Crystal record: Rh2CuIn3 (Cmmm)

This crystal was derived from Rh2CuAl3 (Cmmm) by replacing Al by In.

How was it computed?
r2SCAN: meta-GGA DFT (our DFT code), gave the structure
HSE06: hybrid DFT (our DFT code), relaxed for itself
PBEsol: plane-wave DFT (our DFT code), relaxed for itself
PET-OMat-S: machine-learned potential, relaxed for itself

Computing times, on virtual CPUs of a shared AMD EPYC server
Method | k-points | One run
r2SCAN (our DFT code) | 10×10×14 | 2.1 min on 1 CPU
PBEsol (our DFT code) | 10×10×14 | 81 s on 1 CPU
r2SCAN+rVV10 (our DFT code) | 10×10×14 | 1.8 min on 1 CPU
r2SCAN-L (VASP) | 10×10×14 | not given
HISS (our DFT code) | 8×8×11 | 74 s on 8 CPUs
HSE06 (our DFT code) | 8×8×11 | 58 s on 8 CPUs
PET-OMat-S | n/a | under 1 s on 1 CPU
PBEsol+DMFT (w2dynamics) | 12×8×8 | not given
One run is the wall time to compute the 6-atom cell from scratch, at fixed geometry with those k-points, plus any analysis of its bands, orbitals and charges, which differs between methods. DMFT's k-points and times are for primitive cells, which can have fewer atoms, and one run covers its bands and all the iterations of its loop.

A machine-learned potential finds that this structure, once disturbed, distorts and gains at least 17 meV per atom. HSE06 tends to make a metal's bands too wide and its moments too large, so a GGA is often nearer to measurement. The density of states is a broadened average over interpolated bands, and can be 20% or more from the value at the Fermi level itself.

Where are the atoms?
data_Rh2CuIn3
_symmetry_space_group_name_H-M 'Cmmm'
_symmetry_Int_Tables_number 65
_cell_length_a 4.557
_cell_length_b 13.866
_cell_length_c 3.143
_cell_angle_alpha 90
_cell_angle_beta 90
_cell_angle_gamma 90
loop_
_atom_site_label
_atom_site_fract_x
_atom_site_fract_y
_atom_site_fract_z
In1 0 0.5 0.5
In2 0 0.1693 0.5
Cu1 0 0 0
Rh1 0 0.3378 0

What does the calculation predict?
Formation energy (eV/atom): r2SCAN gives −0.315, HSE06 gives −0.436, PBEsol gives −0.256, PET-OMat-S gives −0.227
Volume per atom (Å³): r2SCAN gives 16.55, HSE06 gives 16.61, PBEsol gives 16.30, PET-OMat-S gives 17.14
Density of states at E_F (states/eV per atom): r2SCAN gives 0.42, HSE06 gives 0.30, PBEsol gives 0.44
Highest phonon at Γ (cm⁻¹): r2SCAN gives 197, HSE06 gives 193, PBEsol gives 201, PET-OMat-S gives 184

It has no band gap in r2SCAN. It has none in HISS or HSE06 either. Dynamical mean-field theory (PBEsol+DMFT in w2dynamics; U = 4.5 eV and J = 0.67 eV on Rh d) describes the paramagnet at 600 K. Such results depend on U and J. The paramagnet is a Fermi liquid. It has a mass enhancement of 1.1 and no large unscreened d moment.

What is known of its stability?
At 0 K, r2SCAN finds a vibration that is very soft or unstable.